Relaxed structures: Sc4Rh5In

Films of Sc4Rh5In were cut with (110) or (101) faces. Each has the bulk's composition, and bare surfaces. Indices refer to the conventional cell of the ordered crystal (P4/mmm). On the cubic axes of the simpler crystal in which Sc and In aren't told apart, (110) is of the type {110} and (101) is of the type {510}. The in-plane lattice was held at the bulk's, and all atoms relaxed.

The (101) surface of Sc4Rh5In (P4/mmm), 12.6 Å film, relaxed in r2SCAN:
40
Lattice="16.2108 0 0 0 3.2229 0 0 0 24.9225" pbc="T T F"
Sc 1.237 0 6.589
Rh 9.794 1.611 6.687
Sc 4.595 0 7.192
Rh 12.89 1.611 7.379
In 7.82 0 7.523
Rh 15.961 1.611 7.81
Sc 10.943 0 8.285
Rh 2.782 1.611 8.282
Rh 5.878 1.611 8.809
Sc 14.024 0 8.966
Rh 9.002 1.611 9.577
Sc 0.919 0 9.7
Sc 4.069 0 10.303
Rh 12.124 1.611 10.287
In 7.13 0 10.816
Rh 15.261 1.611 10.927
Sc 10.196 0 11.441
Rh 2.19 1.611 11.544
Sc 13.353 0 12.115
Rh 5.282 1.611 12.158
Sc 0.283 0 12.808
Rh 8.354 1.611 12.764
Rh 11.446 1.611 13.378
Sc 3.441 0 13.482
Rh 14.586 1.611 13.996
In 6.506 0 14.106
Sc 9.568 0 14.62
Rh 1.513 1.611 14.636
Sc 12.717 0 15.222
Rh 4.635 1.611 15.346
Sc 15.824 0 15.956
Rh 7.758 1.611 16.114
Sc 2.694 0 16.637
Rh 10.855 1.611 16.64
Rh 13.886 1.611 17.113
In 5.817 0 17.399
Rh 0.746 1.611 17.543
Sc 9.041 0 17.73
Rh 3.842 1.611 18.236
Sc 12.4 0 18.333

The (101) surface of Sc4Rh5In (P4/mmm), 12.6 Å film, relaxed in PBEsol:
40
Lattice="16.0728 0 0 0 3.2024 0 0 0 24.9225" pbc="T T F"
Sc 1.229 0 6.628
Rh 9.746 1.601 6.716
Sc 4.561 0 7.215
Rh 12.796 1.601 7.418
In 7.763 0 7.53
Rh 15.822 1.601 7.847
Sc 10.858 0 8.32
Rh 2.759 1.601 8.316
Rh 5.833 1.601 8.824
Sc 13.906 0 9.007
Rh 8.929 1.601 9.586
Sc 0.918 0 9.72
Sc 4.04 0 10.311
Rh 12.021 1.601 10.308
In 7.071 0 10.821
Rh 15.134 1.601 10.942
Sc 10.104 0 11.447
Rh 2.176 1.601 11.549
Sc 13.235 0 12.122
Rh 5.236 1.601 12.158
Sc 0.285 0 12.8
Rh 8.284 1.601 12.764
Rh 11.344 1.601 13.373
Sc 3.416 0 13.475
Rh 14.459 1.601 13.98
In 6.45 0 14.102
Sc 9.48 0 14.612
Rh 1.499 1.601 14.615
Sc 12.603 0 15.203
Rh 4.592 1.601 15.336
Sc 15.687 0 15.916
Rh 7.687 1.601 16.098
Sc 2.663 0 16.602
Rh 10.762 1.601 16.607
Rh 13.771 1.601 17.076
In 5.757 0 17.392
Rh 0.725 1.601 17.505
Sc 8.959 0 17.708
Rh 3.775 1.601 18.207
Sc 12.291 0 18.295
